Relaxed structures: Rh4NiCu5

Biaxial strain was applied to Rh4NiCu5 in the (0001) plane. Positive strain is tensile. The atoms and the rest of the lattice relaxed, so that the only stress is the imposed one.

Rh4NiCu5 (P3m1), -1% biaxial strain in the (0001) plane, spin-polarized, relaxed in PBEsol:
{"group": "P3m1", "cell": {"a": 2.581, "c": 21.16}, "sites": [["Cu", "1a", 0, 0, 0.3485], ["Cu", "1a", 0, 0, 0.958], ["Cu", "1c", "2/3", "1/3", 0.054], ["Cu", "1c", "2/3", "1/3", 0.4442], ["Cu", "1c", "2/3", "1/3", 0.6482], ["Ni", "1a", 0, 0, 0.1487], ["Rh", "1a", 0, 0, 0.5462], ["Rh", "1a", 0, 0, 0.751], ["Rh", "1c", "2/3", "1/3", 0.2459], ["Rh", "1c", "2/3", "1/3", 0.8552]]}

Rh4NiCu5 (P3m1), -1% biaxial strain in the (0001) plane, spin-polarized, relaxed in r2SCAN:
{"group": "P3m1", "cell": {"a": 2.595, "c": 21.248}, "sites": [["Cu", "1a", 0, 0, 0.3488], ["Cu", "1a", 0, 0, 0.9581], ["Cu", "1c", "2/3", "1/3", 0.054], ["Cu", "1c", "2/3", "1/3", 0.4441], ["Cu", "1c", "2/3", "1/3", 0.6481], ["Ni", "1a", 0, 0, 0.1489], ["Rh", "1a", 0, 0, 0.5461], ["Rh", "1a", 0, 0, 0.7509], ["Rh", "1c", "2/3", "1/3", 0.2457], ["Rh", "1c", "2/3", "1/3", 0.8554]]}

Rh4NiCu5 (P3m1), -0.5% biaxial strain in the (0001) plane, spin-polarized, relaxed in PBEsol:
{"group": "P3m1", "cell": {"a": 2.594, "c": 21.084}, "sites": [["Cu", "1a", 0, 0, 0.3485], ["Cu", "1a", 0, 0, 0.958], ["Cu", "1c", "2/3", "1/3", 0.054], ["Cu", "1c", "2/3", "1/3", 0.4442], ["Cu", "1c", "2/3", "1/3", 0.6482], ["Ni", "1a", 0, 0, 0.1487], ["Rh", "1a", 0, 0, 0.5462], ["Rh", "1a", 0, 0, 0.7511], ["Rh", "1c", "2/3", "1/3", 0.2459], ["Rh", "1c", "2/3", "1/3", 0.8552]]}

Rh4NiCu5 (P3m1), -0.5% biaxial strain in the (0001) plane, spin-polarized, relaxed in r2SCAN:
{"group": "P3m1", "cell": {"a": 2.608, "c": 21.171}, "sites": [["Cu", "1a", 0, 0, 0.3488], ["Cu", "1a", 0, 0, 0.9581], ["Cu", "1c", "2/3", "1/3", 0.0539], ["Cu", "1c", "2/3", "1/3", 0.4442], ["Cu", "1c", "2/3", "1/3", 0.6481], ["Ni", "1a", 0, 0, 0.1489], ["Rh", "1a", 0, 0, 0.5461], ["Rh", "1a", 0, 0, 0.7509], ["Rh", "1c", "2/3", "1/3", 0.2457], ["Rh", "1c", "2/3", "1/3", 0.8554]]}

Rh4NiCu5 (P3m1), +0.5% biaxial strain in the (0001) plane, spin-polarized, relaxed in PBEsol:
{"group": "P3m1", "cell": {"a": 2.62, "c": 20.927}, "sites": [["Cu", "1a", 0, 0, 0.3485], ["Cu", "1a", 0, 0, 0.958], ["Cu", "1c", "2/3", "1/3", 0.054], ["Cu", "1c", "2/3", "1/3", 0.4442], ["Cu", "1c", "2/3", "1/3", 0.6482], ["Ni", "1a", 0, 0, 0.1487], ["Rh", "1a", 0, 0, 0.5462], ["Rh", "1a", 0, 0, 0.7511], ["Rh", "1c", "2/3", "1/3", 0.2458], ["Rh", "1c", "2/3", "1/3", 0.8552]]}

Rh4NiCu5 (P3m1), +0.5% biaxial strain in the (0001) plane, spin-polarized, relaxed in r2SCAN:
{"group": "P3m1", "cell": {"a": 2.634, "c": 21.019}, "sites": [["Cu", "1a", 0, 0, 0.3488], ["Cu", "1a", 0, 0, 0.958], ["Cu", "1c", "2/3", "1/3", 0.0539], ["Cu", "1c", "2/3", "1/3", 0.4442], ["Cu", "1c", "2/3", "1/3", 0.6481], ["Ni", "1a", 0, 0, 0.1489], ["Rh", "1a", 0, 0, 0.5461], ["Rh", "1a", 0, 0, 0.751], ["Rh", "1c", "2/3", "1/3", 0.2457], ["Rh", "1c", "2/3", "1/3", 0.8553]]}

Rh4NiCu5 (P3m1), +1% biaxial strain in the (0001) plane, spin-polarized, relaxed in PBEsol:
{"group": "P3m1", "cell": {"a": 2.633, "c": 20.849}, "sites": [["Cu", "1a", 0, 0, 0.3484], ["Cu", "1a", 0, 0, 0.958], ["Cu", "1c", "2/3", "1/3", 0.054], ["Cu", "1c", "2/3", "1/3", 0.4442], ["Cu", "1c", "2/3", "1/3", 0.6482], ["Ni", "1a", 0, 0, 0.1487], ["Rh", "1a", 0, 0, 0.5462], ["Rh", "1a", 0, 0, 0.7512], ["Rh", "1c", "2/3", "1/3", 0.2458], ["Rh", "1c", "2/3", "1/3", 0.8552]]}

Rh4NiCu5 (P3m1), +1% biaxial strain in the (0001) plane, spin-polarized, relaxed in r2SCAN:
{"group": "P3m1", "cell": {"a": 2.647, "c": 20.942}, "sites": [["Cu", "1a", 0, 0, 0.3488], ["Cu", "1a", 0, 0, 0.958], ["Cu", "1c", "2/3", "1/3", 0.0538], ["Cu", "1c", "2/3", "1/3", 0.4442], ["Cu", "1c", "2/3", "1/3", 0.6481], ["Ni", "1a", 0, 0, 0.1489], ["Rh", "1a", 0, 0, 0.5462], ["Rh", "1a", 0, 0, 0.7511], ["Rh", "1c", "2/3", "1/3", 0.2456], ["Rh", "1c", "2/3", "1/3", 0.8553]]}

Rh4NiCu5 (P3m1), +1% biaxial strain in the (0001) plane, other dimensions held, spin-polarized, relaxed in PBEsol:
{"group": "P3m1", "cell": {"a": 2.633, "c": 21.006}, "sites": [["Cu", "1a", 0, 0, 0.3484], ["Cu", "1a", 0, 0, 0.9577], ["Cu", "1c", "2/3", "1/3", 0.0541], ["Cu", "1c", "2/3", "1/3", 0.4444], ["Cu", "1c", "2/3", "1/3", 0.6483], ["Ni", "1a", 0, 0, 0.1488], ["Rh", "1a", 0, 0, 0.5463], ["Rh", "1a", 0, 0, 0.7512], ["Rh", "1c", "2/3", "1/3", 0.2458], ["Rh", "1c", "2/3", "1/3", 0.855]]}

Rh4NiCu5 (P3m1), +1% biaxial strain in the (0001) plane, other dimensions held, spin-polarized, relaxed in r2SCAN:
{"group": "P3m1", "cell": {"a": 2.647, "c": 21.096}, "sites": [["Cu", "1a", 0, 0, 0.3487], ["Cu", "1a", 0, 0, 0.9578], ["Cu", "1c", "2/3", "1/3", 0.0538], ["Cu", "1c", "2/3", "1/3", 0.4444], ["Cu", "1c", "2/3", "1/3", 0.6482], ["Ni", "1a", 0, 0, 0.149], ["Rh", "1a", 0, 0, 0.5463], ["Rh", "1a", 0, 0, 0.7511], ["Rh", "1c", "2/3", "1/3", 0.2456], ["Rh", "1c", "2/3", "1/3", 0.8551]]}
